Relaxed structures: NbWS3Te

In strained NbWS3Te, one Te atom in 4 was replaced by Sb, I or Bi. All runs used one cell of 24 atoms, in which the atoms and the lattice normal to the strained plane relaxed.

Sb substituting for Te in NbWS3Te (P3m1), under +0.8% of biaxial strain in the (0001) plane (on the ordered crystal's own axes), 1 in 4, relaxed in rev-vdW-DF2 (VASP):
{"group": "P3m1", "cell": {"a": 6.676, "c": 12.517}, "sites": [["Nb", "1c", "2/3", "1/3", 0.2429], ["Nb", "3d", 0.1641, 0.3282, 0.2437], ["S", "1a", 0, 0, 0.1173], ["S", "1a", 0, 0, 0.3703], ["S", "1c", "2/3", "1/3", 0.8899], ["S", "3d", 0.0002, 0.5001, 0.3676], ["S", "3d", 0.0016, 0.5008, 0.1195], ["S", "3d", 0.1677, 0.3354, 0.8857], ["Sb", "1c", "2/3", "1/3", 0.6018], ["Te", "3d", 0.1667, 0.3333, 0.6155], ["W", "1a", 0, 0, 0.7706], ["W", "3d", 0.5041, 0.0083, 0.7704]]}

I substituting for Te in NbWS3Te (P3m1), under +0.8% of biaxial strain in the (0001) plane (on the ordered crystal's own axes), 1 in 4, relaxed in rev-vdW-DF2 (VASP):
{"group": "P3m1", "cell": {"a": 6.676, "c": 12.475}, "sites": [["I", "1c", "2/3", "1/3", 0.6083], ["Nb", "1c", "2/3", "1/3", 0.2468], ["Nb", "3d", 0.1663, 0.3326, 0.2469], ["S", "1a", 0, 0, 0.1221], ["S", "1a", 0, 0, 0.3726], ["S", "1c", "2/3", "1/3", 0.8832], ["S", "3d", 0.0001, 0.5, 0.3726], ["S", "3d", 0.0001, 0.5, 0.1226], ["S", "3d", 0.1681, 0.3363, 0.8849], ["Te", "3d", 0.166, 0.332, 0.609], ["W", "1a", 0, 0, 0.7656], ["W", "3d", 0.0014, 0.5007, 0.7645]]}

Bi substituting for Te in NbWS3Te (P3m1), under +0.8% of biaxial strain in the (0001) plane (on the ordered crystal's own axes), 1 in 4, relaxed in rev-vdW-DF2 (VASP):
{"group": "P3m1", "cell": {"a": 6.676, "c": 12.55}, "sites": [["Bi", "1c", "2/3", "1/3", 0.5886], ["Nb", "1c", "2/3", "1/3", 0.2429], ["Nb", "3d", 0.1631, 0.3262, 0.2441], ["S", "1a", 0, 0, 0.1174], ["S", "1a", 0, 0, 0.3714], ["S", "1c", "2/3", "1/3", 0.8903], ["S", "3d", 0.0008, 0.5004, 0.3674], ["S", "3d", 0.0021, 0.501, 0.1206], ["S", "3d", 0.1682, 0.3365, 0.8863], ["Te", "3d", 0.1665, 0.3329, 0.6166], ["W", "1a", 0, 0, 0.7713], ["W", "3d", 0.5043, 0.0087, 0.7711]]}
